Computed properties of CaYAu2Ga4 (Amm2)

The starting structure is a calculated one from the Open Quantum Materials Database.

r2SCAN: meta-GGA DFT (VASP), gave the structure
PBEsol: plane-wave DFT (VASP), relaxed for itself
PET-MAD-S 1.6: machine-learned potential, relaxed for itself

Computing times, on virtual CPUs of a shared Intel Xeon server
Method | k-points | One run
r2SCAN (VASP) | 5×9×9 | not given
r2SCAN (GPAW) | 5×9×9 | 3.3 min on 8 CPUs
PBEsol (VASP) | 5×9×9 | not given
LAK (VASP) | 5×9×9 | not given
MS0 (VASP) | 5×9×9 | not given
PET-MAD-S 1.6 | n/a | under 1 s on 1 CPU
One run is the wall time to compute the 8-atom cell from scratch, at fixed geometry with those k-points, plus any analysis of its bands, orbitals and charges, which differs between methods.

The density of states is a broadened average over interpolated bands, and can be 20% or more from the value at the Fermi level itself.

data_CaYAu2Ga4
_symmetry_space_group_name_H-M 'Amm2'
_symmetry_Int_Tables_number 38
_cell_length_a 6.663
_cell_length_b 4.491
_cell_length_c 10.277
_cell_angle_alpha 90
_cell_angle_beta 90
_cell_angle_gamma 90
loop_
_atom_site_label
_atom_site_fract_x
_atom_site_fract_y
_atom_site_fract_z
Ca1 0 0 0.0015
Ga1 0.1973 0 0.714
Ga2 0.304 0 0.4687
Y1 0.5 0 0.1838
Au1 0 0 0.2941
Au2 0.5 0 0.8905

Property | r2SCAN | PBEsol | PET-MAD-S 1.6
Formation energy (eV/atom) | −0.692 | −0.679 | −0.693
Volume per atom (Å³) | 19.22 | 18.79 | 19.27
Bulk modulus (GPa) | n/a | n/a | 84
Density of states at E_F (states/eV per atom) | 0.22 | 0.24 | n/a

It has no band gap in r2SCAN.

At 0 K, PET-MAD-S 1.6 finds no imaginary vibration in a supercell of 64 atoms.